Pd2GeBi (Cm)

The starting structure is that of Pd2PbBi (Cm), with Pb replaced by Ge.

We optimised the atoms and lattice with plane-wave PBE in Quantum ESPRESSO, keeping the symmetry. For comparison we relaxed it with the machine-learned potential PET-MAD-S 1.6.

Computing times, on virtual CPUs of a shared server
Method | k-points | One run
PBE (Quantum ESPRESSO) | 7×7×7 | 3.7 min on 8 CPUs
PET-MAD-S 1.6 | n/a | under 1 s on 1 CPU
One run is the wall time to compute the 8-atom cell from scratch, at fixed geometry with those k-points, plus any analysis of its bands, orbitals and charges, which differs between methods.

A machine-learned potential finds that this structure, once disturbed, distorts and gains at least 6 meV per atom. The density of states is a broadened average over interpolated bands, and can be 20% or more from the value at the Fermi level itself. The k-mesh alone can make changes of about 3% in the density of states, so its trend here is hardly resolved.

Monoclinic, Cm (No. 8), with a = 7.053 Å, b = 8.514 Å, c = 5.427 Å, β = 107.6°
Ge 2a (0.890, 0, 0.998), 2a (0.360, 0, 0.971)
Pd 2a (0.045, 0, 0.559), 2a (0.429, 0, 0.494), 4b (0.087, 0.269, 0.885)
Bi 4b (0.217, 0.286, 0.421)

At 0 K, PET-MAD-S 1.6 finds it unstable, with imaginary vibration at the zone centre (down to 46i cm⁻¹).

Property | Method and value
Formation energy (eV/atom) | PBE gives −0.237, PET-MAD-S 1.6 gives −0.182
Volume per atom (Å³) | PBE gives 19.42, PET-MAD-S 1.6 gives 19.48
Density of states at E_F (states/eV per atom) | PBE gives 0.35

It has no band gap in PBE.